Computed properties of Cd2MgSTe2 (P3m1)

This crystal was built from Cd2ZnSTe2 (P3m1; itself made from CdTe by substitution) by replacing Zn by Mg.

Structure relaxed by PBEsol in the program VASP. Also run on that structure: the hybrid HSE06@PBE (GPAW). Relaxed separately: the machine-learned potential PET-OMat-S.

Computing times, on virtual CPUs of a shared server
Method | k-points | One run
PBEsol (VASP) | 10×10×4 | not given
HSE06@PBE (GPAW) | 6×6×2 | 3.1 min on 4 CPUs
PET-OMat-S | n/a | under 1 s on 1 CPU
One run is the wall time to compute the 6-atom cell from scratch, at fixed geometry with those k-points, plus any analysis of its bands, orbitals and charges, which differs between methods.

Spin-orbit coupling is left out of the properties listed below, though the crystal holds Te. The formation energy's elemental references include the S8 molecule.

The crystal is trigonal (P3m1). Its primitive cell in POSCAR format:
Cd2MgSTe2
1.0
4.4162 0 0
-2.2081 3.8245 0
0 0 10.8803
S Mg Cd Te
1 1 2 2
Direct
0.3333 0.6667 0.0797
0.6667 0.3333 0.6673
0 0 0.0193
0.3333 0.6667 0.3114
0 0 0.7607
0.6667 0.3333 0.4116

Mg has 4 Te at 2.74 to 2.78 Å.

Property | Method and value
Band gap (eV) | PBEsol gives 0.44, HSE06@PBE gives 1.20
Formation energy (eV/atom) | PBEsol gives −0.567, PET-OMat-S gives −0.628
Volume per atom (Å³) | PBEsol gives 30.63, PET-OMat-S gives 32.16
Bulk modulus (GPa) | PET-OMat-S gives 39
Harmonic-mean electron mass (m_e) | PBEsol gives 0.109
Harmonic-mean hole mass (m_e) | PBEsol gives 0.23

In PBEsol the gap is direct; the valence edge is mainly Te p; the conduction edge is mainly Cd s and S s.

At 0 K, PET-OMat-S finds no imaginary vibration in a supercell of 24 atoms.